Relaxed structures: CaFeRhP2

The Fe and Rh atoms of CaFeRhP2 were arranged in different patterns on the sites that they share. All patterns used one cell of 15 atoms with 6 of these sites, and the atoms and the lattice relaxed.

CaFeRhP2 (F222), I-4m2 order, relaxed in r2SCAN (VASP):
{"group": "F222", "cell": {"a": 5.52, "b": 5.521, "c": 9.813}, "sites": [["Ca", "4a", 0, 0, 0], ["Fe", "4d", 0.25, 0.25, 0.75], ["P", "8g", 0, 0, 0.3722], ["Rh", "4c", 0.25, 0.25, 0.25]]}

CaFeRhP2 (started in F222), I-4m2 order, relaxed in PBEsol (VASP) (doubtful: it relaxed to a cell whose proportions differ from the given one's by over 8%):
{"group": "I-4m2", "cell": {"a": 3.885, "c": 9.667}, "sites": [["Ca", "2a", 0, 0, 0], ["Fe", "2c", 0, 0.5, 0.25], ["P", "4e", 0, 0, 0.3744], ["Rh", "2d", 0, 0.5, 0.75]]}

CaFeRhP2 (F222), F222 order, relaxed in PBEsol (VASP) (doubtful: it relaxed to a cell whose proportions differ from the given one's by over 8%):
{"group": "F222", "cell": {"a": 5.497, "b": 9.664, "c": 16.461}, "sites": [["Ca", "4a", 0, 0, 0], ["Ca", "8g", 0, 0, 0.3328], ["Fe", "4c", 0.25, 0.25, 0.25], ["Fe", "8h", 0.25, 0.25, 0.0825], ["P", "8f", 0, 0.1252, 0.5], ["P", "16k", 0.0226, 0.1276, 0.1664], ["Rh", "4d", 0.25, 0.25, 0.75], ["Rh", "8h", 0.25, 0.25, 0.5836]]}

CaFeRhP2 (C2), relaxed in PBEsol (VASP) (doubtful: it relaxed to a cell whose proportions differ from the given one's by over 8%):
{"group": "C2", "cell": {"a": 5.485, "b": 16.486, "c": 5.555, "beta": 119.4}, "sites": [["Ca", "2a", 0, 0.3352, 0], ["Ca", "2a", 0, 0.6653, 0], ["Ca", "2a", 0, 0.9995, 0], ["Fe", "2b", 0, 0.0821, 0.5], ["Fe", "2b", 0, 0.4176, 0.5], ["Fe", "2b", 0, 0.9166, 0.5], ["P", "4c", 0.1093, 0.1622, 0.2414], ["P", "4c", 0.1286, 0.8418, 0.2548], ["P", "4c", 0.1445, 0.4959, 0.2662], ["Rh", "2b", 0, 0.2507, 0.5], ["Rh", "2b", 0, 0.5826, 0.5], ["Rh", "2b", 0, 0.7506, 0.5]]}
